Computed properties of Sb2SSeI2 (P21/m)

The starting structure is that of SbSI (Pnma), with half of the S replaced by Se in one ordered arrangement.

Method
We optimised the atoms and lattice with plane-wave PBE+D3(BJ) in VASP, keeping the symmetry. We then ran r2SCAN (VASP) on the result. For comparison we relaxed it with the machine-learned potential PET-MAD-S 1.6+D3(BJ).

Computing times, on virtual CPUs of a shared server
Method | k-points | One run
PBE+D3(BJ) (VASP) | 3×6×3 | 4.1 min on 1 CPU
r2SCAN (VASP) | 3×6×3 | 5.4 min on 2 CPUs
PET-MAD-S 1.6+D3(BJ) | n/a | under 1 s on 1 CPU
One run is the wall time to compute the 12-atom cell from scratch, at fixed geometry with those k-points, plus any analysis of its bands, orbitals and charges, which differs between methods.

Spin-orbit coupling is left out of the properties listed below, though the crystal holds I. The formation energy's elemental references include the I2 molecule and the S8 molecule.

Properties
Band gap (eV): PBE+D3(BJ) gives 1.36, r2SCAN gives 1.63
Formation energy (eV/atom): PBE+D3(BJ) gives −0.508, PET-MAD-S 1.6+D3(BJ) gives −0.511
Volume per atom (Å³): PBE+D3(BJ) gives 29.77, PET-MAD-S 1.6+D3(BJ) gives 31.00
Bulk modulus (GPa): PET-MAD-S 1.6+D3(BJ) gives 20

In PBE+D3(BJ) the gap is nearly direct; the valence edge is mainly I p and Se p; the conduction edge is mainly Sb p.

Stability
At 0 K, PET-MAD-S 1.6+D3(BJ) finds no imaginary vibration in a supercell of 24 atoms.

Structure
The crystal is monoclinic (P21/m). Its primitive cell in extended XYZ format, in Å:
12
Lattice="-0.1519 0 -8.5271 0 4.083 0 10.2621 0 0.0012" pbc="T T T"
S 5.536 1.021 -5.596
S 4.575 3.062 -2.93
Se 0.377 3.062 -7.076
Se 9.733 1.021 -1.45
Sb 3.812 3.062 -5.323
Sb 1.348 3.062 -1.066
Sb 6.298 1.021 -3.203
Sb 8.762 1.021 -7.46
I 6.839 3.062 -0.12
I 3.272 1.021 -8.406
I 8.368 3.062 -4.358
I 1.742 1.021 -4.168